Relaxed structures: Ga4NPAs2

Biaxial strain was applied to Ga4NPAs2 in the (001) plane. Positive strain is tensile. The atoms and the rest of the lattice relaxed, so that the only stress is the imposed one.

Ga4NPAs2 (I-4), relaxed in BLYP (SIESTA):
{"group": "I-4", "cell": {"a": 5.525, "c": 10.882}, "sites": [["As", "2a", 0, 0, 0], ["As", "2d", 0, 0.5, 0.75], ["Ga", "8g", 0.208, 0.2197, 0.3854], ["N", "2b", 0, 0, 0.5], ["P", "2c", 0, 0.5, 0.25]]}

Ga4NPAs2 (I-4), -1% biaxial strain in the (001) plane, relaxed in PBEsol (VASP):
{"group": "I-4", "cell": {"a": 5.278, "c": 10.569}, "sites": [["As", "2a", 0, 0, 0], ["As", "2d", 0, 0.5, 0.75], ["Ga", "8g", 0.2056, 0.2182, 0.3857], ["N", "2b", 0, 0, 0.5], ["P", "2c", 0, 0.5, 0.25]]}

Ga4NPAs2 (I-4), -1% biaxial strain in the (001) plane, relaxed in BLYP (SIESTA):
{"group": "I-4", "cell": {"a": 5.471, "c": 10.964}, "sites": [["As", "2a", 0, 0, 0], ["As", "2d", 0, 0.5, 0.75], ["Ga", "8g", 0.2078, 0.2196, 0.3854], ["N", "2b", 0, 0, 0.5], ["P", "2c", 0, 0.5, 0.25]]}

Ga4NPAs2 (I-4), +1% biaxial strain in the (001) plane, relaxed in PBEsol (VASP):
{"group": "I-4", "cell": {"a": 5.384, "c": 10.359}, "sites": [["As", "2a", 0, 0, 0], ["As", "2d", 0, 0.5, 0.75], ["Ga", "8g", 0.2059, 0.2182, 0.3859], ["N", "2b", 0, 0, 0.5], ["P", "2c", 0, 0.5, 0.25]]}

Ga4NPAs2 (I-4), +1% biaxial strain in the (001) plane, relaxed in BLYP (SIESTA):
{"group": "I-4", "cell": {"a": 5.581, "c": 10.799}, "sites": [["As", "2a", 0, 0, 0], ["As", "2d", 0, 0.5, 0.75], ["Ga", "8g", 0.2078, 0.2195, 0.3855], ["N", "2b", 0, 0, 0.5], ["P", "2c", 0, 0.5, 0.25]]}

Ga4NPAs2 (I-4), +2% biaxial strain in the (001) plane, relaxed in PBEsol (VASP):
{"group": "I-4", "cell": {"a": 5.437, "c": 10.251}, "sites": [["As", "2a", 0, 0, 0], ["As", "2d", 0, 0.5, 0.75], ["Ga", "8g", 0.206, 0.2182, 0.386], ["N", "2b", 0, 0, 0.5], ["P", "2c", 0, 0.5, 0.25]]}

Ga4NPAs2 (I-4), +2% biaxial strain in the (001) plane, relaxed in BLYP (SIESTA):
{"group": "I-4", "cell": {"a": 5.637, "c": 10.717}, "sites": [["As", "2a", 0, 0, 0], ["As", "2d", 0, 0.5, 0.75], ["Ga", "8g", 0.2079, 0.2195, 0.3855], ["N", "2b", 0, 0, 0.5], ["P", "2c", 0, 0.5, 0.25]]}

Ga4NPAs2 (I-4), +2% biaxial strain in the (001) plane, other dimensions held, relaxed in PBEsol (VASP):
{"group": "I-4", "cell": {"a": 5.437, "c": 10.467}, "sites": [["As", "2a", 0, 0, 0], ["As", "2d", 0, 0.5, 0.75], ["Ga", "8g", 0.2059, 0.2181, 0.3859], ["N", "2b", 0, 0, 0.5], ["P", "2c", 0, 0.5, 0.25]]}

Ga4NPAs2 (I-4), +2% biaxial strain in the (001) plane, other dimensions held, relaxed in BLYP (SIESTA):
{"group": "I-4", "cell": {"a": 5.637, "c": 10.881}, "sites": [["As", "2a", 0, 0, 0], ["As", "2d", 0, 0.5, 0.75], ["Ga", "8g", 0.2081, 0.2195, 0.3855], ["N", "2b", 0, 0, 0.5], ["P", "2c", 0, 0.5, 0.25]]}
